Relaxed structures: Ba3Zn2Sn4

In Ba3Zn2Sn4, a fraction x of the Sn atoms was replaced by Pb. Every composition used one cell of 9 atoms with 4 of these sites, and the atoms and the lattice relaxed.

Ba3Zn2Sn4 (C2/m), relaxed in PBEsol:
{"group": "C2/m", "cell": {"a": 12.85, "b": 4.686, "c": 9.484, "beta": 96.9}, "sites": [["Ba", "2a", 0, 0, 0], ["Ba", "4i", 0.1597, 0.5, 0.6701], ["Sn", "4i", 0.0636, 0, 0.3842], ["Sn", "4i", 0.2055, 0.5, 0.0562], ["Zn", "4i", 0.1187, 0.5, 0.2938]]}

Ba3Zn2Sn3Pb (Cm), relaxed in r2SCAN:
{"group": "Cm", "cell": {"a": 13.148, "b": 4.753, "c": 9.66, "beta": 96.41}, "sites": [["Ba", "2a", 0.0003, 0, 0.0015], ["Ba", "2a", 0.1589, 0.5, 0.6696], ["Ba", "2a", 0.3418, 0, 0.3295], ["Pb", "2a", 0.4393, 0.5, 0.6203], ["Sn", "2a", 0.0657, 0, 0.3806], ["Sn", "2a", 0.2058, 0.5, 0.0555], ["Sn", "2a", 0.295, 0, 0.9462], ["Zn", "2a", 0.1186, 0.5, 0.2906], ["Zn", "2a", 0.3745, 0, 0.7062]]}

Ba3Zn2Sn3Pb (Cm), relaxed in HSE06:
{"group": "Cm", "cell": {"a": 13.14, "b": 4.77, "c": 9.665, "beta": 96.68}, "sites": [["Ba", "2a", 0.0002, 0, 0.0012], ["Ba", "2a", 0.1583, 0.5, 0.6705], ["Ba", "2a", 0.342, 0, 0.3283], ["Pb", "2a", 0.437, 0.5, 0.6162], ["Sn", "2a", 0.0664, 0, 0.3828], ["Sn", "2a", 0.2044, 0.5, 0.0524], ["Sn", "2a", 0.2957, 0, 0.949], ["Zn", "2a", 0.1194, 0.5, 0.2912], ["Zn", "2a", 0.3765, 0, 0.7083]]}

Ba3Zn2Sn2Pb2 (Cm), relaxed in HSE06:
{"group": "Cm", "cell": {"a": 13.192, "b": 4.8, "c": 9.722, "beta": 97.25}, "sites": [["Ba", "2a", 0.16, 0.5, 0.6697], ["Ba", "2a", 0.342, 0, 0.3278], ["Ba", "2a", 0.4976, 0.5, 0.9998], ["Pb", "2a", 0.1953, 0.5, 0.0448], ["Pb", "2a", 0.4344, 0.5, 0.612], ["Sn", "2a", 0.0651, 0, 0.382], ["Sn", "2a", 0.3002, 0, 0.9512], ["Zn", "2a", 0.1239, 0.5, 0.3004], ["Zn", "2a", 0.3816, 0, 0.7122]]}

Ba3Zn2Pb4 (C2/m), relaxed in r2SCAN:
{"group": "C2/m", "cell": {"a": 13.252, "b": 4.85, "c": 9.812, "beta": 97.75}, "sites": [["Ba", "2a", 0, 0, 0], ["Ba", "4i", 0.1585, 0.5, 0.6705], ["Pb", "4i", 0.0605, 0, 0.3763], ["Pb", "4i", 0.1953, 0.5, 0.0489], ["Zn", "4i", 0.1304, 0.5, 0.3032]]}

Ba3Zn2Pb4 (C2/m), relaxed in HSE06:
{"group": "C2/m", "cell": {"a": 13.255, "b": 4.867, "c": 9.827, "beta": 98.02}, "sites": [["Ba", "2a", 0, 0, 0], ["Ba", "4i", 0.1576, 0.5, 0.6712], ["Pb", "4i", 0.0619, 0, 0.3789], ["Pb", "4i", 0.1944, 0.5, 0.0457], ["Zn", "4i", 0.1295, 0.5, 0.3016]]}
